Relaxed structures: GaAl3P2Sb2

Biaxial strain was applied to GaAl3P2Sb2 in the (001) plane. Positive strain is tensile. Indices refer to the conventional cell of the ordered crystal (Cm). The atoms and the rest of the lattice relaxed, so that the only stress is the imposed one.

GaAl3P2Sb2 (Cm), +1% biaxial strain in the (001) plane, relaxed in HSE06:
{"group": "Cm", "cell": {"a": 13.828, "b": 4.146, "c": 7.064, "beta": 100.48}, "sites": [["Al", "2a", 0.0108, 0.5, 0.5023], ["Al", "2a", 0.0111, 0, 0.0043], ["Al", "2a", 0.2367, 0, 0.747], ["Ga", "2a", 0.2389, 0.5, 0.2469], ["P", "2a", 0.0615, 0, 0.6864], ["P", "2a", 0.0631, 0.5, 0.1868], ["Sb", "2a", 0.3138, 0, 0.4387], ["Sb", "2a", 0.3141, 0.5, 0.9376]]}

GaAl3P2Sb2 (Cm), +1% biaxial strain in the (001) plane, relaxed in PBEsol:
{"group": "Cm", "cell": {"a": 13.795, "b": 4.137, "c": 7.043, "beta": 100.54}, "sites": [["Al", "2a", 0.0109, 0.5, 0.502], ["Al", "2a", 0.0115, 0, 0.0046], ["Al", "2a", 0.2363, 0, 0.7471], ["Ga", "2a", 0.2388, 0.5, 0.247], ["P", "2a", 0.0609, 0, 0.686], ["P", "2a", 0.0634, 0.5, 0.1867], ["Sb", "2a", 0.3138, 0, 0.4386], ["Sb", "2a", 0.3144, 0.5, 0.9381]]}

GaAl3P2Sb2 (Cm), +1% biaxial strain in the (001) plane, relaxed in r2SCAN:
{"group": "Cm", "cell": {"a": 13.834, "b": 4.148, "c": 7.067, "beta": 100.49}, "sites": [["Al", "2a", 0.0107, 0.5, 0.5021], ["Al", "2a", 0.0112, 0, 0.0045], ["Al", "2a", 0.2366, 0, 0.7471], ["Ga", "2a", 0.2389, 0.5, 0.2468], ["P", "2a", 0.0614, 0, 0.6864], ["P", "2a", 0.0634, 0.5, 0.1869], ["Sb", "2a", 0.3136, 0, 0.4384], ["Sb", "2a", 0.3141, 0.5, 0.9378]]}

GaAl3P2Sb2 (Cm), +2% biaxial strain in the (001) plane, relaxed in HSE06:
{"group": "Cm", "cell": {"a": 13.965, "b": 4.187, "c": 7.023, "beta": 100.99}, "sites": [["Al", "2a", 0.0106, 0.5, 0.502], ["Al", "2a", 0.0108, 0, 0.0038], ["Al", "2a", 0.2366, 0, 0.7478], ["Ga", "2a", 0.2388, 0.5, 0.2478], ["P", "2a", 0.0619, 0, 0.6859], ["P", "2a", 0.0634, 0.5, 0.1862], ["Sb", "2a", 0.3139, 0, 0.439], ["Sb", "2a", 0.3141, 0.5, 0.9375]]}

GaAl3P2Sb2 (Cm), +2% biaxial strain in the (001) plane, relaxed in PBEsol:
{"group": "Cm", "cell": {"a": 13.932, "b": 4.178, "c": 6.999, "beta": 101.1}, "sites": [["Al", "2a", 0.2639, 0.5, 0.252], ["Al", "2a", 0.4889, 0.5, 0.996], ["Al", "2a", 0.4893, 0, 0.4985], ["Ga", "2a", 0.2613, 0, 0.752], ["P", "2a", 0.4363, 0, 0.8141], ["P", "2a", 0.4387, 0.5, 0.3147], ["Sb", "2a", 0.1857, 0, 0.0619], ["Sb", "2a", 0.186, 0.5, 0.5609]]}

GaAl3P2Sb2 (Cm), +2% biaxial strain in the (001) plane, relaxed in r2SCAN:
{"group": "Cm", "cell": {"a": 13.972, "b": 4.189, "c": 7.027, "beta": 101.0}, "sites": [["Al", "2a", 0.2635, 0.5, 0.2521], ["Al", "2a", 0.489, 0.5, 0.996], ["Al", "2a", 0.4895, 0, 0.4983], ["Ga", "2a", 0.2612, 0, 0.7523], ["P", "2a", 0.4363, 0, 0.8137], ["P", "2a", 0.4382, 0.5, 0.3142], ["Sb", "2a", 0.186, 0, 0.0623], ["Sb", "2a", 0.1863, 0.5, 0.5612]]}

GaAl3P2Sb2 (Cm), +3% biaxial strain in the (001) plane, relaxed in HSE06:
{"group": "Cm", "cell": {"a": 14.102, "b": 4.228, "c": 6.984, "beta": 101.5}, "sites": [["Al", "2a", 0.0104, 0.5, 0.5016], ["Al", "2a", 0.0106, 0, 0.0034], ["Al", "2a", 0.2365, 0, 0.7486], ["Ga", "2a", 0.2387, 0.5, 0.2486], ["P", "2a", 0.0623, 0, 0.6854], ["P", "2a", 0.0637, 0.5, 0.1856], ["Sb", "2a", 0.314, 0, 0.4394], ["Sb", "2a", 0.314, 0.5, 0.9374]]}

GaAl3P2Sb2 (Cm), +3% biaxial strain in the (001) plane, relaxed in PBEsol:
{"group": "Cm", "cell": {"a": 14.069, "b": 4.219, "c": 6.956, "beta": 101.68}, "sites": [["Al", "2a", 0.264, 0.5, 0.2511], ["Al", "2a", 0.4891, 0.5, 0.9965], ["Al", "2a", 0.4895, 0, 0.4989], ["Ga", "2a", 0.2613, 0, 0.751], ["P", "2a", 0.436, 0, 0.8149], ["P", "2a", 0.4383, 0.5, 0.3155], ["Sb", "2a", 0.1858, 0, 0.0619], ["Sb", "2a", 0.1859, 0.5, 0.5602]]}

GaAl3P2Sb2 (Cm), +3% biaxial strain in the (001) plane, relaxed in r2SCAN:
{"group": "Cm", "cell": {"a": 14.109, "b": 4.23, "c": 6.989, "beta": 101.52}, "sites": [["Al", "2a", 0.2637, 0.5, 0.2514], ["Al", "2a", 0.4893, 0.5, 0.9964], ["Al", "2a", 0.4897, 0, 0.4986], ["Ga", "2a", 0.2612, 0, 0.7515], ["P", "2a", 0.436, 0, 0.8142], ["P", "2a", 0.4378, 0.5, 0.3146], ["Sb", "2a", 0.1861, 0, 0.0624], ["Sb", "2a", 0.1863, 0.5, 0.5609]]}

GaAl3P2Sb2 (Cm), +3% biaxial strain in the (001) plane, other dimensions held, relaxed in HSE06:
{"group": "Cm", "cell": {"a": 14.102, "b": 4.228, "c": 7.112, "beta": 100.28}, "sites": [["Al", "2a", 0.2631, 0.5, 0.2522], ["Al", "2a", 0.4894, 0.5, 0.9957], ["Al", "2a", 0.4896, 0, 0.4975], ["Ga", "2a", 0.2611, 0, 0.7524], ["P", "2a", 0.4363, 0, 0.8131], ["P", "2a", 0.4375, 0.5, 0.3134], ["Sb", "2a", 0.1864, 0, 0.0635], ["Sb", "2a", 0.1866, 0.5, 0.5621]]}

GaAl3P2Sb2 (Cm), +3% biaxial strain in the (001) plane, other dimensions held, relaxed in PBEsol:
{"group": "Cm", "cell": {"a": 14.069, "b": 4.219, "c": 7.094, "beta": 100.29}, "sites": [["Al", "2a", 0.0105, 0.5, 0.5024], ["Al", "2a", 0.011, 0, 0.0047], ["Al", "2a", 0.2365, 0, 0.7478], ["Ga", "2a", 0.2389, 0.5, 0.2475], ["P", "2a", 0.062, 0, 0.6863], ["P", "2a", 0.064, 0.5, 0.1869], ["Sb", "2a", 0.3133, 0, 0.4375], ["Sb", "2a", 0.3139, 0.5, 0.9369]]}

GaAl3P2Sb2 (Cm), +3% biaxial strain in the (001) plane, other dimensions held, relaxed in r2SCAN:
{"group": "Cm", "cell": {"a": 14.108, "b": 4.23, "c": 7.115, "beta": 100.29}, "sites": [["Al", "2a", 0.2633, 0.5, 0.2522], ["Al", "2a", 0.4892, 0.5, 0.9955], ["Al", "2a", 0.4897, 0, 0.4977], ["Ga", "2a", 0.261, 0, 0.7525], ["P", "2a", 0.436, 0, 0.813], ["P", "2a", 0.4376, 0.5, 0.3134], ["Sb", "2a", 0.1864, 0, 0.0633], ["Sb", "2a", 0.1868, 0.5, 0.5624]]}
